CdHgZn3Se5 (R3m)

CdHgZn3Se5 was built from CdHgZn3S5 (R3m; itself made from ZnS by substitution) by replacing S by Se.

r2SCAN: meta-GGA DFT (our DFT code), gave the structure
HSE06: hybrid DFT (VASP), at the r2SCAN geometry

Computing times, on virtual CPUs of a shared AMD EPYC server
Method | k-points | One run
r2SCAN (our DFT code) | 8×8×8 | 2.8 min on 2 CPUs
r2SCAN-L (VASP) | 8×8×8 | not given
HSE06 (VASP) | 4×4×4 | not given
One run is the wall time to compute the 10-atom cell from scratch, at fixed geometry with those k-points, plus any analysis of its bands, orbitals and charges, which differs between methods.

In a related crystal, the mean lattice thermal conductivity at 300 K still moved with a new fit of force constants to other supercells, with denser k-meshes, and a denser mesh of phonons. Spin-orbit coupling is left out of the properties listed below, though the crystal holds Hg. For the thermal conductivity, force constants were fitted to randomly displaced supercells, with k-meshes of their own, for the phonons' Boltzmann equation with three-phonon, four-phonon and isotope scattering. The crystal is perfect, ordered and at its 0 K volume, and conduction and scattering by electrons are left out. With r2SCAN or PBEsol, half of about 90 measured crystals came within a fifth and nine in ten within a factor of 2, not counting the softest and most anharmonic, for which no value is given. Heat that tunnels between modes is added, by Wigner's formula. A random alloy can conduct several times less than an ordered one, and tens of times less if its masses differ widely. A learned potential lacks long-range dipole forces, and is typically 10 to 25% from DFT.

data_CdHgZn3Se5
_symmetry_space_group_name_H-M 'R3m'
_symmetry_Int_Tables_number 160
_cell_length_a 4.127
_cell_length_b 4.127
_cell_length_c 51.24
_cell_angle_alpha 90
_cell_angle_beta 90
_cell_angle_gamma 120
loop_
_atom_site_label
_atom_site_fract_x
_atom_site_fract_y
_atom_site_fract_z
Se1 0 0 0.3181
Se2 0 0 0.9125
Se3 0 0 0.5167
Se4 0 0 0.7871
Se5 0 0 0.0471
Zn1 0 0 0.8648
Zn2 0 0 0.4687
Zn3 0 0 0.9995
Cd1 0 0 0.2665
Hg1 0 0 0.7356

At 0 K, r2SCAN finds no imaginary vibration at the zone centre.

Band gap (eV): r2SCAN gives 0.68, HSE06 gives 1.19
Formation energy (eV/atom): r2SCAN gives −0.682
Volume per atom (Å³): r2SCAN gives 25.20
Mean lattice thermal conductivity at 300 K (W/(m K)): r2SCAN gives 1.92

In r2SCAN the gap is direct; the valence edge is mainly Se p; the conduction edge is mainly Zn s and Se s. Local-orbital rev-vdW-DF2 in the program CP2K disagrees on the band gap, giving 0.11 eV. PBEsol in our DFT code disagrees on the band gap, giving 0.19 eV. mBJ in the program VASP has no result, as it failed a test of convergence.